Relaxed structures: AuAg3

A uniaxial stress strained AuAg3 along [010]. Positive strain is tensile. Indices refer to the conventional cell of the ordered crystal (Pmmn). On the hexagonal axes of the simpler crystal in which Ag and Au aren't told apart, [010] is of the type <0001>. The atoms and the rest of the lattice relaxed, so that the only stress is the imposed one.

AuAg3 (Pmmn), -2.4% uniaxial strain along [010], relaxed in PBEsol (VASP):
{"group": "Pmmn", "origin": 2, "cell": {"a": 2.853, "b": 9.205, "c": 5.054}, "sites": [["Ag", "2b", 0.25, 0.75, 0.0787], ["Ag", "4e", 0.25, 0.5005, 0.7511], ["Au", "2a", 0.25, 0.25, 0.423]]}

AuAg3 (Pmmn), -1.2% uniaxial strain along [010], relaxed in PBEsol (VASP):
{"group": "Pmmn", "origin": 2, "cell": {"a": 2.849, "b": 9.318, "c": 5.019}, "sites": [["Ag", "2b", 0.25, 0.75, 0.0793], ["Ag", "4e", 0.25, 0.5006, 0.7508], ["Au", "2a", 0.25, 0.25, 0.4222]]}

AuAg3 (Pmmn), +1.2% uniaxial strain along [010], relaxed in PBEsol (VASP):
{"group": "Pmmn", "origin": 2, "cell": {"a": 2.839, "b": 9.545, "c": 4.957}, "sites": [["Ag", "2b", 0.25, 0.75, 0.0808], ["Ag", "4e", 0.25, 0.5009, 0.7504], ["Au", "2a", 0.25, 0.25, 0.4207]]}

AuAg3 (Pmmn), +2.4% uniaxial strain along [010], relaxed in PBEsol (VASP):
{"group": "Pmmn", "origin": 2, "cell": {"a": 2.832, "b": 9.658, "c": 4.937}, "sites": [["Ag", "2b", 0.25, 0.75, 0.0808], ["Ag", "4e", 0.25, 0.501, 0.7502], ["Au", "2a", 0.25, 0.25, 0.4207]]}

AuAg3 (Pmmn), +2.4% uniaxial strain along [010], other dimensions held, relaxed in PBEsol (VASP):
{"group": "Pmmn", "origin": 2, "cell": {"a": 2.845, "b": 9.658, "c": 4.983}, "sites": [["Ag", "2b", 0.25, 0.75, 0.08], ["Ag", "4e", 0.25, 0.5012, 0.7502], ["Au", "2a", 0.25, 0.25, 0.4218]]}
